Relaxed structures: ZnO

Films of ZnO with (001) faces were cut to different thicknesses. Each has the bulk's composition, and bare surfaces. The in-plane lattice was held at the bulk's, and all atoms relaxed.

ZnO (Pnma), relaxed in HSE06:
{"group": "Pnma", "cell": {"a": 11.36, "b": 3.3, "c": 5.237}, "sites": [["O", "4c", 0.0446, 0.25, 0.7905], ["O", "4c", 0.2103, 0.25, 0.3016], ["Zn", "4c", 0.0456, 0.25, 0.2006], ["Zn", "4c", 0.2086, 0.25, 0.6823]]}

ZnO (Pnma), relaxed in PBEsol:
{"group": "Pnma", "cell": {"a": 11.334, "b": 3.287, "c": 5.181}, "sites": [["O", "4c", 0.0445, 0.25, 0.7883], ["O", "4c", 0.2105, 0.25, 0.3006], ["Zn", "4c", 0.0455, 0.25, 0.2042], ["Zn", "4c", 0.2088, 0.25, 0.6836]]}

ZnO (Pnma), relaxed in r2SCAN:
{"group": "Pnma", "cell": {"a": 11.365, "b": 3.294, "c": 5.158}, "sites": [["O", "4c", 0.0443, 0.25, 0.7866], ["O", "4c", 0.2103, 0.25, 0.299], ["Zn", "4c", 0.0451, 0.25, 0.2058], ["Zn", "4c", 0.2088, 0.25, 0.6843]]}

ZnO (Pnma), relaxed in r2SCAN+D3(BJ):
{"group": "Pnma", "cell": {"a": 11.372, "b": 3.293, "c": 5.078}, "sites": [["O", "4c", 0.044, 0.25, 0.7826], ["O", "4c", 0.2102, 0.25, 0.2963], ["Zn", "4c", 0.0446, 0.25, 0.21], ["Zn", "4c", 0.2089, 0.25, 0.687]]}

The (001) surface of ZnO (Pnma), 5.2 Å film, relaxed in HSE06:
16
Lattice="11.3607 0 0 0 3.2996 0 0 0 16.2807" pbc="T T F"
O 2.37 0.825 6.938
O 8.051 0.825 6.938
O 5.211 2.475 6.938
O 10.891 2.475 6.938
Zn 0.471 0.825 6.996
Zn 6.151 0.825 6.996
Zn 3.311 2.475 6.996
Zn 8.991 2.475 6.996
O 0.47 0.825 9.343
Zn 2.369 0.825 9.285
O 6.15 0.825 9.343
Zn 8.05 0.825 9.285
O 3.31 2.475 9.343
Zn 5.21 2.475 9.285
O 8.99 2.475 9.343
Zn 10.89 2.475 9.285

The (001) surface of ZnO (Pnma), 5.2 Å film, relaxed in PBEsol:
16
Lattice="11.3339 0 0 0 3.287 0 0 0 16.2807" pbc="T T F"
O 2.364 0.822 6.937
O 8.031 0.822 6.936
O 5.198 2.465 6.937
O 10.865 2.465 6.936
Zn 0.47 0.822 7.015
Zn 6.137 0.822 7.015
Zn 3.304 2.465 7.015
Zn 8.971 2.465 7.015
O 0.469 0.822 9.345
Zn 2.363 0.822 9.266
O 6.136 0.822 9.344
Zn 8.03 0.822 9.266
O 3.303 2.465 9.344
Zn 5.197 2.465 9.266
O 8.97 2.465 9.344
Zn 10.864 2.465 9.266

The (001) surface of ZnO (Pnma), 5.2 Å film, relaxed in r2SCAN:
16
Lattice="11.3641 0 0 0 3.2939 0 0 0 16.2807" pbc="T T F"
O 2.37 0.823 6.945
O 8.052 0.823 6.945
O 5.211 2.47 6.945
O 10.893 2.47 6.945
Zn 0.472 0.823 7.009
Zn 6.154 0.823 7.009
Zn 3.313 2.47 7.009
Zn 8.995 2.47 7.009
O 0.471 0.823 9.335
Zn 2.369 0.823 9.271
O 6.153 0.823 9.335
Zn 8.051 0.823 9.271
O 3.312 2.47 9.335
Zn 5.21 2.47 9.271
O 8.994 2.47 9.335
Zn 10.892 2.47 9.271

The (001) surface of ZnO (Pnma), 5.2 Å film, relaxed in r2SCAN+D3(BJ):
16
Lattice="11.3712 0 0 0 3.2932 0 0 0 16.2807" pbc="T T F"
O 2.371 0.823 6.948
O 8.057 0.823 6.948
O 5.214 2.47 6.948
O 10.899 2.47 6.948
Zn 0.472 0.823 7.013
Zn 6.158 0.823 7.013
Zn 3.315 2.47 7.013
Zn 9.001 2.47 7.013
O 0.472 0.823 9.333
Zn 2.37 0.823 9.267
O 6.157 0.823 9.333
Zn 8.056 0.823 9.267
O 3.315 2.47 9.333
Zn 5.213 2.47 9.267
O 9 2.47 9.333
Zn 10.899 2.47 9.267

The (001) surface of ZnO (Pnma), 7.8 Å film, relaxed in HSE06:
24
Lattice="11.3607 0 0 0 3.2996 0 0 0 18.8719" pbc="T T F"
O 2.374 0.825 7.033
O 8.053 0.825 7.032
O 5.214 2.475 7.033
O 10.894 2.475 7.034
Zn 0.473 0.825 7.079
Zn 6.153 0.825 7.079
Zn 3.314 2.475 7.08
Zn 8.993 2.475 7.08
O 0.472 0.825 9.436
Zn 2.371 0.825 9.433
O 6.152 0.825 9.436
Zn 8.052 0.825 9.439
O 3.312 2.475 9.436
Zn 5.212 2.475 9.439
O 8.992 2.475 9.436
Zn 10.893 2.475 9.433
Zn 0.473 0.825 11.792
O 2.373 0.825 11.839
Zn 6.154 0.825 11.793
O 8.054 0.825 11.839
Zn 3.313 2.475 11.792
O 5.213 2.475 11.838
Zn 8.995 2.475 11.792
O 10.894 2.475 11.839

The (001) surface of ZnO (Pnma), 7.8 Å film, relaxed in PBEsol:
24
Lattice="11.3339 0 0 0 3.287 0 0 0 18.8719" pbc="T T F"
O 2.367 0.822 7.044
O 10.867 2.465 7.046
Zn 0.474 0.822 7.106
Zn 6.138 0.822 7.105
O 8.033 0.822 7.051
Zn 3.304 2.465 7.106
O 5.199 2.465 7.051
Zn 8.975 2.465 7.103
O 0.472 0.822 9.433
Zn 2.366 0.822 9.443
O 6.139 0.822 9.439
Zn 8.033 0.822 9.429
O 3.305 2.465 9.434
Zn 5.199 2.465 9.433
O 8.972 2.465 9.438
Zn 10.866 2.465 9.439
Zn 0.471 0.822 11.767
O 2.367 0.822 11.821
Zn 6.141 0.822 11.766
O 8.034 0.822 11.828
Zn 3.308 2.465 11.769
O 5.2 2.465 11.826
Zn 8.971 2.465 11.765
O 10.866 2.465 11.821

The (001) surface of ZnO (Pnma), 7.8 Å film, relaxed in r2SCAN:
24
Lattice="11.3641 0 0 0 3.2939 0 0 0 18.8719" pbc="T T F"
Zn 0.475 0.823 7.108
O 2.373 0.823 7.058
Zn 6.155 0.823 7.109
O 8.054 0.823 7.06
Zn 3.315 2.47 7.109
O 5.213 2.47 7.057
Zn 8.998 2.47 7.109
O 10.896 2.47 7.059
O 0.473 0.823 9.437
Zn 2.372 0.823 9.439
O 6.155 0.823 9.435
Zn 8.054 0.823 9.433
O 3.314 2.47 9.437
Zn 5.213 2.47 9.437
O 8.997 2.47 9.435
Zn 10.895 2.47 9.435
Zn 0.473 0.823 11.763
O 2.372 0.823 11.812
Zn 6.157 0.823 11.764
O 8.055 0.823 11.814
Zn 3.316 2.47 11.763
O 5.214 2.47 11.813
Zn 8.997 2.47 11.763
O 10.895 2.47 11.815

The (001) surface of ZnO (Pnma), 7.8 Å film, relaxed in r2SCAN+D3(BJ):
24
Lattice="11.3712 0 0 0 3.2932 0 0 0 18.8719" pbc="T T F"
Zn 0.475 0.823 7.122
O 2.374 0.823 7.074
Zn 6.16 0.823 7.123
O 8.059 0.823 7.073
Zn 3.317 2.47 7.124
O 5.216 2.47 7.074
Zn 9.003 2.47 7.122
O 10.902 2.47 7.072
O 0.475 0.823 9.435
Zn 2.373 0.823 9.437
O 6.16 0.823 9.437
Zn 8.059 0.823 9.435
O 3.318 2.47 9.436
Zn 5.216 2.47 9.436
O 9.003 2.47 9.436
Zn 10.902 2.47 9.436
Zn 0.475 0.823 11.749
Zn 6.16 0.823 11.75
Zn 3.318 2.47 11.75
Zn 9.003 2.47 11.748
O 2.373 0.823 11.799
O 8.059 0.823 11.798
O 5.216 2.47 11.8
O 10.902 2.47 11.798

The (001) surface of ZnO (Pnma), 10.4 Å film, relaxed in HSE06:
32
Lattice="11.3607 0 0 0 3.2996 0 0 0 21.4632" pbc="T T F"
O 2.389 0.825 6.799
Zn 9.009 2.475 6.991
Zn 0.551 0.825 7.116
Zn 6.096 0.825 7.122
O 8.053 0.825 7.131
Zn 3.276 2.475 7.127
O 5.229 2.475 7.082
O 10.876 2.475 7.101
Zn 8.055 0.825 9.297
O 3.281 2.475 9.313
O 0.483 0.825 9.403
Zn 10.908 2.475 9.364
O 6.169 0.825 9.579
Zn 5.171 2.475 9.562
O 8.991 2.475 9.64
Zn 2.384 0.825 9.707
O 2.37 0.825 11.824
Zn 8.976 2.475 11.756
Zn 6.19 0.825 11.901
O 5.191 2.475 11.884
Zn 0.453 0.825 12.099
O 10.878 2.475 12.06
O 8.079 0.825 12.15
Zn 3.306 2.475 12.166
Zn 8.085 0.825 14.336
O 3.308 2.475 14.332
Zn 5.265 2.475 14.341
Zn 10.809 2.475 14.347
O 0.484 0.825 14.362
O 6.132 0.825 14.381
Zn 2.351 0.825 14.472
O 8.971 2.475 14.664

The (001) surface of ZnO (Pnma), 10.4 Å film, relaxed in PBEsol:
32
Lattice="11.3339 0 0 0 3.287 0 0 0 21.4632" pbc="T T F"
O 2.391 0.822 6.791
Zn 9.002 2.465 7.034
O 8.034 0.822 7.137
O 5.211 2.465 7.124
O 10.866 2.465 7.146
Zn 0.567 0.822 7.166
Zn 6.081 0.822 7.159
Zn 3.26 2.465 7.157
Zn 8.033 0.822 9.286
O 3.27 2.465 9.304
O 0.492 0.822 9.437
Zn 10.884 2.465 9.397
O 6.159 0.822 9.604
Zn 5.156 2.465 9.566
O 8.966 2.465 9.644
Zn 2.391 0.822 9.728
Zn 8.943 2.465 11.736
O 2.368 0.822 11.819
Zn 6.177 0.822 11.897
O 5.175 2.465 11.859
O 10.842 2.465 12.027
Zn 0.45 0.822 12.066
O 8.064 0.822 12.159
Zn 3.301 2.465 12.178
O 0.468 0.822 14.317
O 6.123 0.822 14.339
Zn 8.074 0.822 14.307
O 3.3 2.465 14.326
Zn 5.253 2.465 14.304
Zn 10.767 2.465 14.298
Zn 2.332 0.822 14.429
O 8.943 2.465 14.672

The (001) surface of ZnO (Pnma), 10.4 Å film, relaxed in r2SCAN:
32
Lattice="11.3641 0 0 0 3.2939 0 0 0 21.4632" pbc="T T F"
O 2.39 0.823 6.864
O 5.228 2.47 7.136
Zn 9.02 2.47 7.063
Zn 0.552 0.823 7.18
Zn 6.103 0.823 7.17
O 8.055 0.823 7.163
Zn 3.279 2.47 7.175
O 10.889 2.47 7.167
Zn 8.053 0.823 9.318
O 3.286 2.47 9.339
Zn 10.911 2.47 9.43
O 0.49 0.823 9.464
O 6.172 0.823 9.593
Zn 5.176 2.47 9.568
O 8.99 2.47 9.638
Zn 2.394 0.823 9.714
Zn 8.971 2.47 11.749
O 2.374 0.823 11.825
Zn 6.188 0.823 11.895
O 5.192 2.47 11.87
Zn 0.453 0.823 12.033
O 10.874 2.47 11.999
O 8.078 0.823 12.124
Zn 3.311 2.47 12.145
O 0.475 0.823 14.297
O 6.137 0.823 14.327
Zn 8.085 0.823 14.288
O 3.309 2.47 14.3
Zn 5.261 2.47 14.293
Zn 10.812 2.47 14.283
Zn 2.344 0.823 14.401
O 8.974 2.47 14.599

The (001) surface of ZnO (Pnma), 10.4 Å film, relaxed in r2SCAN+D3(BJ):
32
Lattice="11.3712 0 0 0 3.2932 0 0 0 21.4632" pbc="T T F"
O 2.386 0.823 6.944
Zn 9.025 2.47 7.128
Zn 0.54 0.823 7.226
Zn 6.115 0.823 7.208
O 8.058 0.823 7.194
Zn 3.285 2.47 7.216
O 5.227 2.47 7.176
O 10.897 2.47 7.209
Zn 8.054 0.823 9.361
O 3.293 2.47 9.383
O 0.488 0.823 9.511
Zn 10.916 2.47 9.479
O 6.172 0.823 9.599
Zn 5.185 2.47 9.573
O 8.994 2.47 9.634
Zn 2.394 0.823 9.703
O 2.377 0.823 11.829
Zn 8.977 2.47 11.761
Zn 6.186 0.823 11.89
O 5.199 2.47 11.864
Zn 0.455 0.823 11.984
O 10.883 2.47 11.952
O 8.078 0.823 12.08
Zn 3.317 2.47 12.102
Zn 8.086 0.823 14.247
Zn 10.831 2.47 14.237
O 0.474 0.823 14.254
Zn 2.347 0.823 14.336
O 6.144 0.823 14.288
O 3.313 2.47 14.27
Zn 5.256 2.47 14.255
O 8.985 2.47 14.519

The (001) surface of ZnO (Pnma), 13.0 Å film, relaxed in HSE06:
40
Lattice="11.3607 0 0 0 3.2996 0 0 0 24.0544" pbc="T T F"
O 2.396 0.825 6.709
Zn 9.013 2.475 6.923
Zn 0.576 0.825 7.093
Zn 6.085 0.825 7.126
O 8.061 0.825 7.122
Zn 3.257 2.475 7.116
O 5.229 2.475 7.093
O 10.871 2.475 7.074
O 0.484 0.825 9.346
Zn 8.076 0.825 9.258
O 3.248 2.475 9.265
Zn 10.917 2.475 9.298
Zn 5.134 2.475 9.548
O 6.187 0.825 9.561
O 9.004 2.475 9.692
Zn 2.378 0.825 9.781
O 2.371 0.825 11.837
Zn 6.168 0.825 11.775
O 5.184 2.475 11.804
Zn 9.002 2.475 11.758
O 8.051 0.825 12.217
Zn 0.488 0.825 12.279
Zn 3.321 2.475 12.296
O 10.864 2.475 12.25
Zn 8.058 0.825 14.274
O 3.324 2.475 14.362
O 0.507 0.825 14.493
Zn 10.815 2.475 14.506
O 6.164 0.825 14.708
Zn 2.396 0.825 14.796
Zn 5.237 2.475 14.756
O 8.928 2.475 14.79
Zn 0.404 0.825 16.929
O 2.381 0.825 16.932
Zn 8.937 2.475 16.938
Zn 6.256 0.825 16.961
O 5.191 2.475 16.981
O 10.909 2.475 16.961
Zn 3.332 2.475 17.131
O 8.076 0.825 17.346

The (001) surface of ZnO (Pnma), 13.0 Å film, relaxed in PBEsol:
40
Lattice="11.3339 0 0 0 3.287 0 0 0 24.0544" pbc="T T F"
O 2.394 0.822 6.727
Zn 9.002 2.465 6.997
O 5.206 2.465 7.141
O 10.86 2.465 7.134
Zn 0.587 0.822 7.158
Zn 6.068 0.822 7.177
O 8.037 0.822 7.151
Zn 3.241 2.465 7.158
Zn 8.049 0.822 9.276
O 3.237 2.465 9.277
O 0.489 0.822 9.403
Zn 10.892 2.465 9.352
O 6.169 0.822 9.598
Zn 5.121 2.465 9.57
O 8.978 2.465 9.706
Zn 2.383 0.822 9.804
O 2.368 0.822 11.84
Zn 6.15 0.822 11.809
O 5.166 2.465 11.822
Zn 8.974 2.465 11.754
Zn 0.483 0.822 12.245
O 8.035 0.822 12.214
O 10.833 2.465 12.232
Zn 3.307 2.465 12.3
Zn 8.05 0.822 14.251
O 3.311 2.465 14.349
O 0.502 0.822 14.456
Zn 10.788 2.465 14.484
O 6.156 0.822 14.651
Zn 5.225 2.465 14.703
Zn 2.382 0.822 14.779
O 8.904 2.465 14.777
Zn 0.401 0.822 16.878
O 2.37 0.822 16.904
Zn 6.254 0.822 16.896
O 5.193 2.465 16.921
Zn 8.907 2.465 16.897
O 10.873 2.465 16.913
Zn 3.335 2.465 17.058
O 8.061 0.822 17.327

The (001) surface of ZnO (Pnma), 13.0 Å film, relaxed in r2SCAN:
40
Lattice="11.3641 0 0 0 3.2939 0 0 0 24.0544" pbc="T T F"
O 2.395 0.823 6.799
Zn 9.023 2.47 7.033
Zn 0.575 0.823 7.185
Zn 6.09 0.823 7.195
O 8.058 0.823 7.182
Zn 3.26 2.47 7.187
O 5.226 2.47 7.167
O 10.885 2.47 7.17
Zn 8.064 0.823 9.309
O 3.256 2.47 9.316
O 0.487 0.823 9.448
Zn 10.923 2.47 9.397
O 6.181 0.823 9.616
Zn 5.142 2.47 9.591
O 9 2.47 9.703
Zn 2.39 0.823 9.808
Zn 6.163 0.823 11.839
Zn 8.995 2.47 11.761
O 2.377 0.823 11.855
O 5.184 2.47 11.859
Zn 0.481 0.823 12.215
O 8.059 0.823 12.2
O 10.866 2.47 12.195
Zn 3.313 2.47 12.294
Zn 8.072 0.823 14.246
O 0.499 0.823 14.438
O 3.318 2.47 14.351
Zn 10.824 2.47 14.463
O 6.169 0.823 14.606
Zn 2.382 0.823 14.745
Zn 5.241 2.47 14.657
O 8.938 2.47 14.738
Zn 0.408 0.823 16.86
O 2.376 0.823 16.873
Zn 6.257 0.823 16.87
O 5.203 2.47 16.885
Zn 8.942 2.47 16.867
O 10.908 2.47 16.887
Zn 3.341 2.47 17.021
O 8.077 0.823 17.255

The (001) surface of ZnO (Pnma), 13.0 Å film, relaxed in r2SCAN+D3(BJ):
40
Lattice="11.3712 0 0 0 3.2932 0 0 0 24.0544" pbc="T T F"
O 2.391 0.823 6.898
Zn 9.03 2.47 7.133
O 8.061 0.823 7.24
Zn 3.272 2.47 7.249
O 5.23 2.47 7.219
Zn 0.568 0.823 7.265
Zn 6.1 0.823 7.252
O 10.897 2.47 7.257
Zn 8.054 0.823 9.371
O 3.272 2.47 9.374
O 0.487 0.823 9.548
Zn 10.929 2.47 9.483
Zn 5.154 2.47 9.645
O 6.176 0.823 9.667
O 8.999 2.47 9.714
Zn 2.401 0.823 9.821
Zn 8.993 2.47 11.775
O 2.382 0.823 11.873
Zn 6.161 0.823 11.906
O 5.187 2.47 11.909
Zn 0.476 0.823 12.148
O 10.872 2.47 12.145
O 8.067 0.823 12.182
Zn 3.308 2.47 12.28
Zn 8.086 0.823 14.234
O 3.313 2.47 14.341
O 0.491 0.823 14.388
Zn 10.84 2.47 14.409
O 6.173 0.823 14.507
Zn 5.243 2.47 14.572
Zn 2.369 0.823 14.683
O 8.957 2.47 14.68
Zn 0.414 0.823 16.803
O 2.376 0.823 16.815
Zn 6.253 0.823 16.789
O 5.211 2.47 16.797
Zn 8.957 2.47 16.806
O 10.916 2.47 16.835
Zn 3.345 2.47 16.922
O 8.077 0.823 17.156
